Relaxed structures: YWN3

In YWN3, every Y atom was replaced by Al, Sc or Lu. Each began in the structure of YWN3, and the atoms and the lattice relaxed within its symmetry.

YWN3 (Ama2), relaxed in r2SCAN:
{"group": "Ama2", "cell": {"a": 3.746, "b": 14.557, "c": 5.427}, "sites": [["N", "4b", 0.25, 0.0553, 0.6379], ["N", "4b", 0.25, 0.3033, 0.2279], ["N", "4b", 0.25, 0.3827, 0.7268], ["W", "4b", 0.25, 0.4117, 0.0481], ["Y", "4b", 0.25, 0.1704, 0.9996]]}

AlWN3 (Ama2), unstable to distortion according to a learned potential, relaxed in PBEsol (doubtful: two programs disagree under PBEsol):
{"group": "Ama2", "cell": {"a": 3.266, "b": 14.933, "c": 5.401}, "sites": [["Al", "4b", 0.25, 0.133, 0.0647], ["N", "4b", 0.25, 0.0923, 0.7267], ["N", "4b", 0.25, 0.257, 0.0704], ["N", "4b", 0.25, 0.4011, 0.719], ["W", "4b", 0.25, 0.373, 0.0595]]}

ScWN3 (Ama2), relaxed in PBEsol:
{"group": "Ama2", "cell": {"a": 3.594, "b": 14.337, "c": 5.058}, "sites": [["N", "4b", 0.25, 0.0571, 0.6634], ["N", "4b", 0.25, 0.2944, 0.2251], ["N", "4b", 0.25, 0.3863, 0.7011], ["Sc", "4b", 0.25, 0.1711, 0.9993], ["W", "4b", 0.25, 0.4085, 0.0514]]}

LuWN3 (Ama2), relaxed in PBEsol (doubtful: two programs disagree under PBEsol):
{"group": "Ama2", "cell": {"a": 3.671, "b": 14.47, "c": 5.268}, "sites": [["Lu", "4b", 0.25, 0.1703, 0.0004], ["N", "4b", 0.25, 0.0555, 0.6489], ["N", "4b", 0.25, 0.2995, 0.2267], ["N", "4b", 0.25, 0.386, 0.7147], ["W", "4b", 0.25, 0.4108, 0.0496]]}

ScWN3 (Ama2), held on the lattice of YWN3, relaxed in r2SCAN:
{"group": "Ama2", "cell": {"a": 3.746, "b": 14.554, "c": 5.427}, "sites": [["N", "4b", 0.25, 0.0533, 0.5294], ["N", "4b", 0.25, 0.3229, 0.2799], ["N", "4b", 0.25, 0.3236, 0.7755], ["Sc", "4b", 0.25, 0.2064, 0.027], ["W", "4b", 0.25, 0.4071, 0.0285]]}

ScWN3 (Ama2), held on the lattice of YWN3, relaxed in PBEsol:
{"group": "Ama2", "cell": {"a": 3.729, "b": 14.477, "c": 5.394}, "sites": [["N", "4b", 0.25, 0.0532, 0.5268], ["N", "4b", 0.25, 0.3221, 0.7745], ["N", "4b", 0.25, 0.3226, 0.2822], ["Sc", "4b", 0.25, 0.2064, 0.029], ["W", "4b", 0.25, 0.4068, 0.0277]]}
